Relaxed structures: Ta2O5

The amount of N in Ta2O5 was varied, by putting it in place of one O atom (site 1 of 3) in cells of 28, 14 and 7 atoms. In each cell the atoms and the lattice relaxed.

N substituting for O (site 1 of 3) in Ta2O5 (Cmmm), 5% N, spin-polarized, relaxed in PBEsol (VASP):
28
Lattice="0 -7.7276 0 2.1103 -3.8638 6.5327 -7.6872 3.8638 -0.1017" pbc="T T T"
O -4.813 -3.866 0.815
O -0.977 -3.871 0.793
O -4.813 0.002 0.815
O -0.977 0.008 0.793
O -6.721 -1.932 1.232
O -2.873 -5.796 1.277
Ta -6.765 -3.863 1.273
Ta -2.907 -3.863 1.329
O -2.869 -1.932 1.291
Ta -6.765 0 1.273
Ta -2.907 -0.001 1.329
O -6.724 1.932 1.266
O -2.853 -3.87 3.234
O -2.853 0.006 3.234
O 0.786 -7.713 3.271
O 0.786 -3.878 3.271
N 1.489 -5.796 5.022
O 1.423 -9.659 5.079
Ta -2.71 -7.729 5.131
Ta -2.71 -3.862 5.131
Ta 1.131 -7.747 5.155
O -2.621 -5.796 5.175
Ta 1.131 -3.844 5.155
O -2.581 -1.932 5.163
O -4.591 -7.752 5.642
O -4.591 -3.839 5.642
O -0.757 -7.714 5.673
O -0.757 -3.877 5.673

N substituting for O (site 1 of 3) in Ta2O5 (Cmmm), 10% N, spin-polarized, relaxed in PBEsol (VASP):
14
Lattice="3.8367 3.866 0.1224 3.8367 -3.866 0.1224 -2.2297 0 -6.5701" pbc="T T T"
O 0.617 0.044 -5.641
O 4.454 -0.044 -5.518
Ta -1.32 0.001 -5.162
O 2.473 -1.933 -5.063
O 2.559 1.933 -5.058
Ta 2.517 -0.001 -5.04
O 2.486 -0.016 -3.136
O 6.323 0.016 -3.014
N 3.209 -1.933 -1.385
O 3.207 1.933 -1.368
Ta 2.877 0.03 -1.261
Ta 6.714 -0.03 -1.139
O 0.996 0.026 -0.746
O 4.833 -0.026 -0.624

N substituting for O (site 1 of 3) in Ta2O5 (Cmmm), 20% N, spin-polarized, relaxed in PBEsol (VASP):
7
Lattice="3.8553 0 -0.0301 0 3.8995 0 -1.8767 0 6.552" pbc="T T T"
O 2.898 0 0.858
O 0.973 1.95 1.231
Ta 0.974 0 1.322
O 0.989 0 3.22
Ta 1.004 0 5.126
N 1.006 1.95 5.439
O -0.92 0 5.63
